Relaxed structures: HfZr2MoN4

One point defect at a time was put into HfZr2MoN4: Hf vacancy; Zr-on-Hf antisite; N interstitial. The perfect cell has 32 atoms. Its lattice was held, and the atoms relaxed.

A neutral Hf vacancy in HfZr2MoN4 (P3m1), 32-atom cell, relaxed in r2SCAN:
{"group": "P3m1", "cell": {"a": 6.177, "c": 11.034}, "sites": [["Hf", "3d", 0.3187, 0.1593, 0.3774], ["Mo", "1a", 0, 0, 0.1193], ["Mo", "3d", 0.0033, 0.5017, 0.1306], ["N", "1c", "2/3", "1/3", 0.0137], ["N", "1c", "2/3", "1/3", 0.2453], ["N", "1c", "2/3", "1/3", 0.492], ["N", "1c", "2/3", "1/3", 0.7505], ["N", "3d", 0.1573, 0.3145, 0.2383], ["N", "3d", 0.1598, 0.3196, 0.4981], ["N", "3d", 0.1685, 0.3369, 0.7504], ["N", "3d", 0.1685, 0.3369, 0.0109], ["Zr", "1a", 0, 0, 0.6321], ["Zr", "1b", "1/3", "2/3", 0.8742], ["Zr", "3d", 0.0058, 0.5029, 0.621], ["Zr", "3d", 0.3342, 0.1671, 0.8725]]}

A neutral Hf vacancy in HfZr2MoN4 (P3m1), 32-atom cell, relaxed in PBEsol:
{"group": "P3m1", "cell": {"a": 6.143, "c": 10.921}, "sites": [["Hf", "3d", 0.5064, 0.0127, 0.3772], ["Mo", "1c", "2/3", "1/3", 0.1187], ["Mo", "3d", 0.1653, 0.3306, 0.1307], ["N", "1b", "1/3", "2/3", 0.0132], ["N", "1b", "1/3", "2/3", 0.2447], ["N", "1b", "1/3", "2/3", 0.4927], ["N", "1b", "1/3", "2/3", 0.7508], ["N", "3d", 0.3293, 0.1647, 0.01], ["N", "3d", 0.3297, 0.1649, 0.7511], ["N", "3d", 0.3454, 0.1727, 0.4982], ["N", "3d", 0.3504, 0.1752, 0.2379], ["Zr", "1a", 0, 0, 0.8746], ["Zr", "1c", "2/3", "1/3", 0.6317], ["Zr", "3d", 0.0008, 0.5004, 0.8733], ["Zr", "3d", 0.1644, 0.3288, 0.6212]]}

A neutral Zr-on-Hf antisite in HfZr2MoN4 (P3m1), 32-atom cell, relaxed in r2SCAN:
{"group": "P3m1", "cell": {"a": 6.177, "c": 11.034}, "sites": [["Hf", "3d", 0.5001, 0.0001, 0.3763], ["Mo", "1c", "2/3", "1/3", 0.1232], ["Mo", "3d", 0.166, 0.3321, 0.1253], ["N", "1b", "1/3", "2/3", 0.0115], ["N", "1b", "1/3", "2/3", 0.2446], ["N", "1b", "1/3", "2/3", 0.4965], ["N", "1b", "1/3", "2/3", 0.7493], ["N", "3d", 0.3329, 0.1664, 0.0106], ["N", "3d", 0.3332, 0.1666, 0.7496], ["N", "3d", 0.3365, 0.1683, 0.4973], ["N", "3d", 0.3387, 0.1694, 0.2431], ["Zr", "1a", 0, 0, 0.3746], ["Zr", "1a", 0, 0, 0.8745], ["Zr", "1c", "2/3", "1/3", 0.6245], ["Zr", "3d", 0.0003, 0.5002, 0.8744], ["Zr", "3d", 0.1665, 0.333, 0.6239]]}

A neutral Zr-on-Hf antisite in HfZr2MoN4 (P3m1), 32-atom cell, relaxed in PBEsol:
{"group": "P3m1", "cell": {"a": 6.143, "c": 10.921}, "sites": [["Hf", "3d", 0.3331, 0.1665, 0.3755], ["Mo", "1a", 0, 0, 0.123], ["Mo", "3d", 0.0011, 0.5005, 0.1252], ["N", "1c", "2/3", "1/3", 0.011], ["N", "1c", "2/3", "1/3", 0.2441], ["N", "1c", "2/3", "1/3", 0.4964], ["N", "1c", "2/3", "1/3", 0.7502], ["N", "3d", 0.1643, 0.3287, 0.2428], ["N", "3d", 0.1654, 0.3308, 0.4971], ["N", "3d", 0.1667, 0.3335, 0.7504], ["N", "3d", 0.167, 0.334, 0.0101], ["Zr", "1a", 0, 0, 0.6247], ["Zr", "1b", "1/3", "2/3", 0.3739], ["Zr", "1b", "1/3", "2/3", 0.8752], ["Zr", "3d", 0.0003, 0.5001, 0.6242], ["Zr", "3d", 0.3335, 0.1668, 0.8752]]}

A neutral N interstitial in HfZr2MoN4 (P3m1), 32-atom cell, relaxed in r2SCAN:
33
Lattice="3.0885 -5.3494 0 -6.1769 0 0 0 0 -11.0342" pbc="T T T"
N 0.009 -3.458 -11.005
N -4.609 -0.799 -11.003
Zr 1.525 -4.406 -9.662
Zr -1.554 -4.404 -9.631
Zr -3.101 -1.732 -9.639
Zr -0.026 -1.719 -9.59
N -3.132 -3.538 -8.247
N -0.037 -3.546 -8.242
N -4.671 -0.866 -8.229
N -1.585 -0.862 -8.249
Zr -1.603 -2.691 -6.853
Zr 1.486 -2.689 -6.852
Zr -3.147 -0.018 -6.884
Zr -0.056 -0.012 -6.862
N -0.068 -3.558 -5.461
N -4.722 -0.944 -5.47
N -1.616 -0.946 -5.466
N -3.169 -3.609 -5.401
Hf -1.55 -4.536 -4.185
Hf 1.385 -4.545 -4.156
Hf -3.195 -1.842 -4.12
Hf -0.113 -1.798 -4.068
N -4.736 -0.888 -2.761
N -1.703 -0.944 -2.764
N -3.857 -3.523 -2.591
N -2.51 -3.514 -2.603
N -0.093 -3.543 -2.649
Mo -3.136 -0.23 -1.429
Mo 1.253 -2.396 -1.287
Mo -2.753 -5.073 -1.247
Mo -1.421 -2.527 -1.238
N -1.508 -0.759 -0.063
N -3.124 -3.435 -0.013

A neutral N interstitial in HfZr2MoN4 (P3m1), 32-atom cell, relaxed in PBEsol:
33
Lattice="3.0715 -5.32 0 -6.143 0 0 0 0 -10.9213" pbc="T T T"
N -0.022 -3.531 -10.919
Zr 1.504 -4.396 -9.552
Zr -1.574 -4.394 -9.527
Zr -3.104 -1.737 -9.54
Zr -0.038 -1.734 -9.498
N -3.12 -3.529 -8.166
N -0.045 -3.54 -8.161
N -4.653 -0.871 -8.154
N -1.582 -0.872 -8.166
Zr -1.59 -2.678 -6.787
Zr 1.482 -2.678 -6.784
Zr -3.125 -0.023 -6.813
Zr -0.054 -0.019 -6.795
N -3.136 -3.586 -5.358
N -0.06 -3.534 -5.412
N -4.687 -0.938 -5.408
N -1.593 -0.943 -5.407
Hf -1.528 -4.501 -4.15
Hf 1.399 -4.507 -4.134
Hf -3.159 -1.824 -4.079
Hf -0.088 -1.776 -4.015
N -4.658 -0.865 -2.68
N -1.686 -0.898 -2.697
N -3.818 -3.461 -2.598
N -2.478 -3.496 -2.569
N -0.077 -3.531 -2.603
Mo -3.093 -0.075 -1.39
Mo -2.807 -5.074 -1.27
Mo -1.404 -2.504 -1.203
Mo 1.271 -2.417 -1.242
N -3.146 -3.423 -0.049
N -4.599 -0.78 -0.008
N -1.552 -0.779 -0.046
